Tetragonal LuPb2AsO6 from first principles

LuPb2AsO6 was built from LuPb2VO6 (P4/mmm; itself made from PbZrO3 by substitution) by replacing V by As.

How was it computed?
Structure relaxed by r2SCAN in the program VASP. Relaxed separately: the machine-learned potential CHGNet 0.3.0.

Computing times, on virtual CPUs of a shared server
Method | k-points | One run
r2SCAN (VASP) | 8×8×4 | not given
r2SCAN (GPAW) | 8×8×4 | 6.2 min on 8 CPUs
revTPSS (VASP) | 8×8×4 | not given
CHGNet 0.3.0 | n/a | under 1 s on 1 CPU
One run is the wall time to compute the 10-atom cell from scratch, at fixed geometry with those k-points, plus any analysis of its bands, orbitals and charges, which differs between methods.

A machine-learned potential finds that this structure, once disturbed, distorts and gains at least 185 meV per atom.

Where are the atoms?
The crystal is tetragonal (P4/mmm). Its primitive cell in POSCAR format:
LuPb2AsO6
1.0
4.1582 0 0
0 4.1582 0
0 0 7.8141
O As Lu Pb
6 1 1 2
Direct
0 0 0.2186
0 0.5 0
0.5 0 0
0 0 0.7814
0 0.5 0.5
0.5 0 0.5
0 0 0
0 0 0.5
0.5 0.5 0.255
0.5 0.5 0.745

Lu has 6 O at 2.08 to 2.20 Å; As has 6 O at 1.71 to 2.08 Å.

What does the calculation predict?
Property | Method and value
Formation energy (eV/atom) | r2SCAN gives −1.748
Volume per atom (Å³) | r2SCAN gives 13.51, CHGNet 0.3.0 gives 13.73

It has no band gap in r2SCAN.

What is known of its stability?
At 0 K, CHGNet 0.3.0 finds it unstable, with imaginary vibration at the zone centre (down to 313i cm⁻¹).